Relaxed structures: Mn2IrN

In Mn2IrN, one Mn atom in 18 was replaced by Fe, Co or Zn. All runs used one cell of 36 atoms, in which the atoms and the lattice relaxed.

Fe substituting for Mn in Mn2IrN (P-6m2), 1 in 18, relaxed in r2SCAN:
{"group": "R3m", "cell": {"a": 7.95, "c": 19.805}, "sites": [["Fe", "3a", 0, 0, 0.8935], ["Ir", "9b", 0.1108, 0.2216, 0.0005], ["Ir", "9b", 0.1109, 0.5555, 0.3333], ["Ir", "9b", 0.1111, 0.2222, 0.3335], ["Mn", "3a", 0, 0, 0.1051], ["Mn", "3a", 0, 0, 0.2281], ["Mn", "3a", 0, 0, 0.4389], ["Mn", "3a", 0, 0, 0.5616], ["Mn", "3a", 0, 0, 0.7722], ["Mn", "18c", 0.0002, 0.3343, 0.8947], ["Mn", "18c", 0.0004, 0.3336, 0.7719], ["N", "9b", 0.1104, 0.5552, 0.4996], ["N", "9b", 0.1108, 0.5554, 0.1668], ["N", "9b", 0.1111, 0.2221, 0.1667]]}

Fe substituting for Mn in Mn2IrN (P-6m2), 1 in 18, relaxed in PBEsol:
{"group": "R3m", "cell": {"a": 7.91, "c": 19.771}, "sites": [["Fe", "3a", 0, 0, 0.8938], ["Ir", "9b", 0.1109, 0.2217, 0.0004], ["Ir", "9b", 0.111, 0.5555, 0.3333], ["Ir", "9b", 0.1111, 0.2222, 0.3335], ["Mn", "3a", 0, 0, 0.1053], ["Mn", "3a", 0, 0, 0.228], ["Mn", "3a", 0, 0, 0.4389], ["Mn", "3a", 0, 0, 0.5615], ["Mn", "3a", 0, 0, 0.7724], ["Mn", "18c", 0, 0.3331, 0.1053], ["Mn", "18c", 0.0002, 0.3342, 0.8946], ["N", "9b", 0.1103, 0.5552, 0.4995], ["N", "9b", 0.1108, 0.5554, 0.1668], ["N", "9b", 0.111, 0.2221, 0.1667]]}

Co substituting for Mn in Mn2IrN (P-6m2), 1 in 18, relaxed in r2SCAN:
{"group": "R3m", "cell": {"a": 7.952, "c": 19.811}, "sites": [["Co", "3a", 0, 0, 0.1065], ["Ir", "9b", 0.2215, 0.1108, 0.9991], ["Ir", "9b", 0.222, 0.111, 0.6663], ["Ir", "9b", 0.2221, 0.4442, 0.0002], ["Mn", "3a", 0, 0, 0.2271], ["Mn", "3a", 0, 0, 0.4383], ["Mn", "3a", 0, 0, 0.5608], ["Mn", "3a", 0, 0, 0.7719], ["Mn", "3a", 0, 0, 0.895], ["Mn", "18c", 0.0002, 0.3327, 0.8948], ["Mn", "18c", 0.0018, 0.3336, 0.4387], ["N", "9b", 0.2211, 0.4422, 0.8347], ["N", "9b", 0.2218, 0.1109, 0.8331], ["N", "9b", 0.2219, 0.4439, 0.1663]]}

Co substituting for Mn in Mn2IrN (P-6m2), 1 in 18, relaxed in PBEsol:
{"group": "R3m", "cell": {"a": 7.91, "c": 19.783}, "sites": [["Co", "3a", 0, 0, 0.1061], ["Ir", "9b", 0.2216, 0.1108, 0.9991], ["Ir", "9b", 0.222, 0.111, 0.6664], ["Ir", "9b", 0.2222, 0.4443, 0.0001], ["Mn", "3a", 0, 0, 0.227], ["Mn", "3a", 0, 0, 0.4385], ["Mn", "3a", 0, 0, 0.5608], ["Mn", "3a", 0, 0, 0.772], ["Mn", "3a", 0, 0, 0.8948], ["Mn", "18c", 0, 0.3329, 0.8948], ["Mn", "18c", 0.0017, 0.3336, 0.4388], ["N", "9b", 0.221, 0.442, 0.8348], ["N", "9b", 0.2218, 0.1109, 0.8332], ["N", "9b", 0.2219, 0.4439, 0.1663]]}

Zn substituting for Mn in Mn2IrN (P-6m2), 1 in 18, spin-polarized, relaxed in r2SCAN (doubtful):
{"group": "R3m", "cell": {"a": 8.267, "c": 20.437}, "sites": [["Ir", "9b", 0.1085, 0.217, 0.6681], ["Ir", "9b", 0.1087, 0.2173, 0.3339], ["Ir", "9b", 0.1111, 0.2222, 0.0029], ["Mn", "3a", 0, 0, 0.1037], ["Mn", "3a", 0, 0, 0.228], ["Mn", "3a", 0, 0, 0.4415], ["Mn", "3a", 0, 0, 0.5624], ["Mn", "3a", 0, 0, 0.7765], ["Mn", "18c", 0.0009, 0.3303, 0.4387], ["Mn", "18c", 0.003, 0.3357, 0.8984], ["N", "9b", 0.1033, 0.5517, 0.4924], ["N", "9b", 0.1054, 0.5527, 0.8282], ["N", "9b", 0.1075, 0.5537, 0.1624], ["Zn", "3a", 0, 0, 0.9022]]}

Zn substituting for Mn in Mn2IrN (P-6m2), 1 in 18, spin-polarized, relaxed in PBEsol (doubtful):
{"group": "R3m", "cell": {"a": 7.947, "c": 19.872}, "sites": [["Ir", "9b", 0.2208, 0.4416, 0.6634], ["Ir", "9b", 0.2221, 0.4442, 0.3332], ["Ir", "9b", 0.2222, 0.1111, 0.334], ["Mn", "3a", 0, 0, 0.2262], ["Mn", "3a", 0, 0, 0.4388], ["Mn", "3a", 0, 0, 0.5612], ["Mn", "3a", 0, 0, 0.7722], ["Mn", "3a", 0, 0, 0.895], ["Mn", "18c", 0.0003, 0.3361, 0.1063], ["Mn", "18c", 0.0008, 0.3335, 0.5613], ["N", "9b", 0.2189, 0.4378, 0.8378], ["N", "9b", 0.2215, 0.1107, 0.833], ["N", "9b", 0.2222, 0.4443, 0.1663], ["Zn", "3a", 0, 0, 0.0982]]}
